Orthorhombic TaVNbRu from first principles

TaVNbRu was built from Ta2NbRu (P4/mmm) by replacing 50% of the Ta by V in an ordered pattern.

r2SCAN: meta-GGA DFT, gave the structure
HSE06: hybrid DFT, relaxed for itself
PBEsol: plane-wave DFT, relaxed for itself

Computing times, on virtual CPUs of a shared AMD EPYC server
Method | k-points | One run
r2SCAN | 9×9×9 | 82 s on 1 CPU
PBEsol | 9×9×9 | 62 s on 1 CPU
r2SCAN+SOC | 9×9×9 | 56 s on 4 CPUs
HSE06 | 7×7×7 | 38 s on 6 CPUs
One run is the wall time to compute the 8-atom cell from scratch, at fixed geometry with those k-points, plus any analysis of its bands, orbitals and charges, which differs between methods.

HSE06 tends to make a metal's bands too wide and its moments too large, so a GGA is often nearer to measurement. The density of states is a broadened average over interpolated bands, and can be 20% or more from the value at the Fermi level itself.

The crystal is orthorhombic (Imma). Its primitive cell in extended XYZ format, in Å:
8
Lattice="0.0081 -3.1342 4.4578 -4.4578 -3.1342 -0.0081 -0.0081 -3.1342 -4.4578" pbc="T T T"
Nb 0 0 0
Nb 0 -3.134 0
Ru -2.233 -3.134 -2.233
Ru -2.225 -3.134 2.225
V -2.229 -1.567 -0.004
V 0.004 -1.567 2.229
Ta -2.229 -4.701 -0.004
Ta -0.004 -1.567 -2.229

At 0 K, r2SCAN finds no imaginary vibration at the zone centre. Its r2SCAN energy of mixing from Ta2NbRu and V2NbRu in the P4/mmm structure is +43 meV/atom.

Property | Method and value
Formation energy (eV/atom) | r2SCAN gives −0.240, HSE06 gives −0.310, PBEsol gives −0.204
Volume per atom (Å³) | r2SCAN gives 15.57, HSE06 gives 15.42, PBEsol gives 15.27
Bulk modulus (GPa) | PBEsol gives 233
Density of states within 0.4 eV of E_F (states/eV per atom) | r2SCAN gives 0.60, HSE06 gives 0.45, PBEsol gives 0.65
Shear modulus (GPa) | PBEsol gives 99
Debye temperature from elasticity (K) | PBEsol gives 392

It has no band gap in r2SCAN. It has none in HSE06 either.